Computed properties of MgLaPd2Zn (I-4m2)

The starting structure is a calculated one from the Alexandria database (agm005022120).

Method
We optimised the atoms and lattice with plane-wave r2SCAN in our DFT code, keeping the symmetry. For comparison we relaxed it with PBEsol (our DFT code) and the machine-learned potential PET-OMat-S.

Computing times, on virtual CPUs of a shared Intel Xeon server
Method | k-points | One run
r2SCAN (our DFT code) | 9×9×9 | 97 s on 1 CPU
r2SCAN (VASP) | 9×9×9 | not given
PBEsol (our DFT code) | 9×9×9 | 69 s on 1 CPU
r2SCAN+SOC (our DFT code) | 9×9×9 | 3.9 min on 1 CPU
HSE06 (our DFT code) | 9×9×9 | 1.9 min on 8 CPUs
PET-OMat-S | n/a | under 1 s on 1 CPU
One run is the wall time to compute the 5-atom cell from scratch, at fixed geometry with those k-points, plus any analysis of its bands, orbitals and charges, which differs between methods.

The density of states is a broadened average over interpolated bands, and can be 20% or more from the value at the Fermi level itself.

Properties
Property | r2SCAN | PBEsol | PET-OMat-S
Formation energy (eV/atom) | −0.681 | −0.625 | −0.666
Volume per atom (Å³) | 20.25 | 19.71 | 20.69
Bulk modulus (GPa) | n/a | 87 | 74
Density of states at E_F (states/eV per atom) | 0.47 | 0.49 | n/a
Highest phonon at Γ (cm⁻¹) | n/a | 264 | 245

It has no band gap in r2SCAN. It has none in HSE06 either.

Stability
At 0 K, PBEsol finds no imaginary vibration at the zone centre.

Structure
{"space_group": "I-4m2 (No. 119)", "abc_angstrom": [4.073, 4.073, 12.205], "angles": [90, 90, 90], "sites": [["Mg", "2c", 0, 0.5, 0.25], ["Zn", "2d", 0.5, 0, 0.25], ["Pd", "4e", 0, 0, 0.3881], ["La", "2a", 0, 0, 0]]}